Relaxed structures: LiSc2BiO6

Biaxial strain was applied to LiSc2BiO6 in the (0001) plane. Positive strain is tensile. The atoms and the rest of the lattice relaxed, so that the only stress is the imposed one.

LiSc2BiO6 (R3), relaxed in HSE06 (our DFT code):
{"group": "R3", "cell": {"a": 5.355, "c": 14.372}, "sites": [["Bi", "3a", 0, 0, 0.218], ["Li", "3a", 0, 0, 0.9981], ["O", "9b", 0.0294, 0.3549, 0.7907], ["O", "9b", 0.0508, 0.6879, 0.2849], ["Sc", "3a", 0, 0, 0.5129], ["Sc", "3a", 0, 0, 0.7226]]}

LiSc2BiO6 (R3), relaxed in PBEsol (our DFT code):
{"group": "R3", "cell": {"a": 5.366, "c": 14.315}, "sites": [["Bi", "3a", 0, 0, 0.2194], ["Li", "3a", 0, 0, 0.0018], ["O", "9b", 0.0279, 0.3558, 0.7889], ["O", "9b", 0.0506, 0.6816, 0.2851], ["Sc", "3a", 0, 0, 0.5118], ["Sc", "3a", 0, 0, 0.7231]]}

LiSc2BiO6 (R3), relaxed in r2SCAN (our DFT code):
{"group": "R3", "cell": {"a": 5.371, "c": 14.368}, "sites": [["Bi", "3a", 0, 0, 0.2189], ["Li", "3a", 0, 0, 0.001], ["O", "9b", 0.0289, 0.3559, 0.7895], ["O", "9b", 0.0494, 0.6836, 0.285], ["Sc", "3a", 0, 0, 0.5121], ["Sc", "3a", 0, 0, 0.7227]]}

LiSc2BiO6 (R3), relaxed in BEEF-vdW (VASP):
{"group": "R3", "cell": {"a": 5.436, "c": 14.586}, "sites": [["Bi", "3a", 0, 0, 0.7806], ["Li", "3a", 0, 0, 0.0003], ["O", "9b", 0.0048, 0.3125, 0.8774], ["O", "9b", 0.0121, 0.714, 0.3815], ["Sc", "3a", 0, 0, 0.2767], ["Sc", "3a", 0, 0, 0.4875]]}

LiSc2BiO6 (R3), relaxed in r2SCAN+rVV10+SOC (our DFT code):
{"group": "R3", "cell": {"a": 5.355, "c": 14.303}, "sites": [["Bi", "3a", 0, 0, 0.7805], ["Li", "3a", 0, 0, 0.9975], ["O", "9b", 0.0055, 0.3096, 0.8778], ["O", "9b", 0.0146, 0.7142, 0.3817], ["Sc", "3a", 0, 0, 0.2771], ["Sc", "3a", 0, 0, 0.4884]]}

LiSc2BiO6 (R3), -0.75% biaxial strain in the (0001) plane, relaxed in HSE06 (our DFT code):
{"group": "R3", "cell": {"a": 5.315, "c": 14.455}, "sites": [["Bi", "3a", 0, 0, 0.218], ["Li", "3a", 0, 0, 0.9988], ["O", "9b", 0.0292, 0.355, 0.7905], ["O", "9b", 0.0484, 0.6855, 0.2848], ["Sc", "3a", 0, 0, 0.5133], ["Sc", "3a", 0, 0, 0.7221]]}

LiSc2BiO6 (R3), -0.75% biaxial strain in the (0001) plane, relaxed in PBEsol (our DFT code):
{"group": "R3", "cell": {"a": 5.325, "c": 14.401}, "sites": [["Bi", "3a", 0, 0, 0.7806], ["Li", "3a", 0, 0, 0.9973], ["O", "9b", 0.0052, 0.3107, 0.8779], ["O", "9b", 0.0124, 0.7147, 0.3816], ["Sc", "3a", 0, 0, 0.2775], ["Sc", "3a", 0, 0, 0.4879]]}

LiSc2BiO6 (R3), -0.75% biaxial strain in the (0001) plane, relaxed in r2SCAN (our DFT code):
{"group": "R3", "cell": {"a": 5.332, "c": 14.451}, "sites": [["Bi", "3a", 0, 0, 0.2189], ["Li", "3a", 0, 0, 0.0018], ["O", "9b", 0.0287, 0.356, 0.7894], ["O", "9b", 0.047, 0.6812, 0.2849], ["Sc", "3a", 0, 0, 0.5125], ["Sc", "3a", 0, 0, 0.7222]]}

LiSc2BiO6 (R3), -0.75% biaxial strain in the (0001) plane, relaxed in BEEF-vdW (VASP):
{"group": "R3", "cell": {"a": 5.396, "c": 14.667}, "sites": [["Bi", "3a", 0, 0, 0.2194], ["Li", "3a", 0, 0, 0.0001], ["O", "9b", 0.0257, 0.3543, 0.7892], ["O", "9b", 0.0452, 0.6767, 0.2851], ["Sc", "3a", 0, 0, 0.5128], ["Sc", "3a", 0, 0, 0.7228]]}

LiSc2BiO6 (R3), -0.75% biaxial strain in the (0001) plane, relaxed in r2SCAN+rVV10+SOC (our DFT code):
{"group": "R3", "cell": {"a": 5.316, "c": 14.389}, "sites": [["Bi", "3a", 0, 0, 0.2195], ["Li", "3a", 0, 0, 0.0034], ["O", "9b", 0.0293, 0.3573, 0.7888], ["O", "9b", 0.0451, 0.6788, 0.2849], ["Sc", "3a", 0, 0, 0.512], ["Sc", "3a", 0, 0, 0.7223]]}

LiSc2BiO6 (R3), -1.5% biaxial strain in the (0001) plane, relaxed in HSE06 (our DFT code):
{"group": "R3", "cell": {"a": 5.275, "c": 14.538}, "sites": [["Bi", "3a", 0, 0, 0.2181], ["Li", "3a", 0, 0, 0.9997], ["O", "9b", 0.0292, 0.3551, 0.7903], ["O", "9b", 0.0459, 0.683, 0.2848], ["Sc", "3a", 0, 0, 0.5136], ["Sc", "3a", 0, 0, 0.7215]]}

LiSc2BiO6 (R3), -1.5% biaxial strain in the (0001) plane, relaxed in PBEsol (our DFT code):
{"group": "R3", "cell": {"a": 5.285, "c": 14.488}, "sites": [["Bi", "3a", 0, 0, 0.2195], ["Li", "3a", 0, 0, 0.0038], ["O", "9b", 0.0279, 0.3562, 0.7886], ["O", "9b", 0.0455, 0.6764, 0.285], ["Sc", "3a", 0, 0, 0.5125], ["Sc", "3a", 0, 0, 0.7219]]}

LiSc2BiO6 (R3), -1.5% biaxial strain in the (0001) plane, relaxed in r2SCAN (our DFT code):
{"group": "R3", "cell": {"a": 5.292, "c": 14.536}, "sites": [["Bi", "3a", 0, 0, 0.7811], ["Li", "3a", 0, 0, 0.9972], ["O", "9b", 0.0059, 0.3106, 0.8775], ["O", "9b", 0.012, 0.7112, 0.3818], ["Sc", "3a", 0, 0, 0.2784], ["Sc", "3a", 0, 0, 0.4872]]}

LiSc2BiO6 (R3), -1.5% biaxial strain in the (0001) plane, relaxed in BEEF-vdW (VASP):
{"group": "R3", "cell": {"a": 5.355, "c": 14.751}, "sites": [["Bi", "3a", 0, 0, 0.2195], ["Li", "3a", 0, 0, 0.0006], ["O", "9b", 0.0257, 0.3544, 0.7891], ["O", "9b", 0.043, 0.6745, 0.2851], ["Sc", "3a", 0, 0, 0.5132], ["Sc", "3a", 0, 0, 0.7223]]}

LiSc2BiO6 (R3), -1.5% biaxial strain in the (0001) plane, relaxed in r2SCAN+rVV10+SOC (our DFT code):
{"group": "R3", "cell": {"a": 5.276, "c": 14.476}, "sites": [["Bi", "3a", 0, 0, 0.7805], ["Li", "3a", 0, 0, 0.9956], ["O", "9b", 0.0052, 0.3093, 0.8781], ["O", "9b", 0.0095, 0.7093, 0.3818], ["Sc", "3a", 0, 0, 0.2783], ["Sc", "3a", 0, 0, 0.4876]]}

LiSc2BiO6 (R3), -2.25% biaxial strain in the (0001) plane, relaxed in HSE06 (our DFT code):
{"group": "R3", "cell": {"a": 5.234, "c": 14.621}, "sites": [["Bi", "3a", 0, 0, 0.2181], ["Li", "3a", 0, 0, 0.0008], ["O", "9b", 0.0291, 0.3552, 0.7901], ["O", "9b", 0.0435, 0.6804, 0.2847], ["Sc", "3a", 0, 0, 0.514], ["Sc", "3a", 0, 0, 0.7209]]}

LiSc2BiO6 (R3), -2.25% biaxial strain in the (0001) plane, relaxed in PBEsol (our DFT code):
{"group": "R3", "cell": {"a": 5.245, "c": 14.575}, "sites": [["Bi", "3a", 0, 0, 0.7805], ["Li", "3a", 0, 0, 0.9952], ["O", "9b", 0.005, 0.3104, 0.8783], ["O", "9b", 0.0071, 0.7096, 0.3818], ["Sc", "3a", 0, 0, 0.2787], ["Sc", "3a", 0, 0, 0.4871]]}

LiSc2BiO6 (R3), -2.25% biaxial strain in the (0001) plane, relaxed in r2SCAN (our DFT code):
{"group": "R3", "cell": {"a": 5.251, "c": 14.622}, "sites": [["Bi", "3a", 0, 0, 0.7811], ["Li", "3a", 0, 0, 0.9962], ["O", "9b", 0.0057, 0.3104, 0.8777], ["O", "9b", 0.0093, 0.7086, 0.3819], ["Sc", "3a", 0, 0, 0.279], ["Sc", "3a", 0, 0, 0.4868]]}

LiSc2BiO6 (R3), -2.25% biaxial strain in the (0001) plane, relaxed in BEEF-vdW (VASP):
{"group": "R3", "cell": {"a": 5.315, "c": 14.824}, "sites": [["Bi", "3a", 0, 0, 0.7804], ["Li", "3a", 0, 0, 0.996], ["O", "9b", 0.0041, 0.3113, 0.8782], ["O", "9b", 0.0052, 0.7073, 0.3818], ["Sc", "3a", 0, 0, 0.2785], ["Sc", "3a", 0, 0, 0.4868]]}

LiSc2BiO6 (R3), -2.25% biaxial strain in the (0001) plane, relaxed in r2SCAN+rVV10+SOC (our DFT code):
{"group": "R3", "cell": {"a": 5.235, "c": 14.565}, "sites": [["Bi", "3a", 0, 0, 0.7805], ["Li", "3a", 0, 0, 0.9945], ["O", "9b", 0.005, 0.3092, 0.8783], ["O", "9b", 0.007, 0.7068, 0.3819], ["Sc", "3a", 0, 0, 0.2789], ["Sc", "3a", 0, 0, 0.4872]]}

LiSc2BiO6 (R3), -2.25% biaxial strain in the (0001) plane, other dimensions held, relaxed in HSE06 (our DFT code):
{"group": "R3", "cell": {"a": 5.234, "c": 14.358}, "sites": [["Bi", "3a", 0, 0, 0.219], ["Li", "3a", 0, 0, 0.0032], ["O", "9b", 0.0304, 0.3577, 0.7891], ["O", "9b", 0.042, 0.6781, 0.2849], ["Sc", "3a", 0, 0, 0.5126], ["Sc", "3a", 0, 0, 0.7214]]}

LiSc2BiO6 (R3), -2.25% biaxial strain in the (0001) plane, other dimensions held, relaxed in PBEsol (our DFT code):
{"group": "R3", "cell": {"a": 5.245, "c": 14.315}, "sites": [["Bi", "3a", 0, 0, 0.7795], ["Li", "3a", 0, 0, 0.9938], ["O", "9b", 0.0036, 0.3079, 0.8791], ["O", "9b", 0.0047, 0.708, 0.3816], ["Sc", "3a", 0, 0, 0.2779], ["Sc", "3a", 0, 0, 0.4883]]}

LiSc2BiO6 (R3), -2.25% biaxial strain in the (0001) plane, other dimensions held, relaxed in r2SCAN (our DFT code):
{"group": "R3", "cell": {"a": 5.251, "c": 14.371}, "sites": [["Bi", "3a", 0, 0, 0.7802], ["Li", "3a", 0, 0, 0.9946], ["O", "9b", 0.0046, 0.3081, 0.8785], ["O", "9b", 0.0072, 0.7072, 0.3817], ["Sc", "3a", 0, 0, 0.2784], ["Sc", "3a", 0, 0, 0.488]]}

LiSc2BiO6 (R3), -2.25% biaxial strain in the (0001) plane, other dimensions held, relaxed in BEEF-vdW (VASP):
{"group": "R3", "cell": {"a": 5.315, "c": 14.583}, "sites": [["Bi", "3a", 0, 0, 0.7796], ["Li", "3a", 0, 0, 0.9953], ["O", "9b", 0.0032, 0.3093, 0.8788], ["O", "9b", 0.0035, 0.7061, 0.3816], ["Sc", "3a", 0, 0, 0.2779], ["Sc", "3a", 0, 0, 0.4878]]}

LiSc2BiO6 (R3), -2.25% biaxial strain in the (0001) plane, other dimensions held, relaxed in r2SCAN+rVV10+SOC (our DFT code):
{"group": "R3", "cell": {"a": 5.235, "c": 14.305}, "sites": [["Bi", "3a", 0, 0, 0.7795], ["Li", "3a", 0, 0, 0.9932], ["O", "9b", 0.0038, 0.3068, 0.8791], ["O", "9b", 0.0047, 0.7053, 0.3817], ["Sc", "3a", 0, 0, 0.2782], ["Sc", "3a", 0, 0, 0.4884]]}
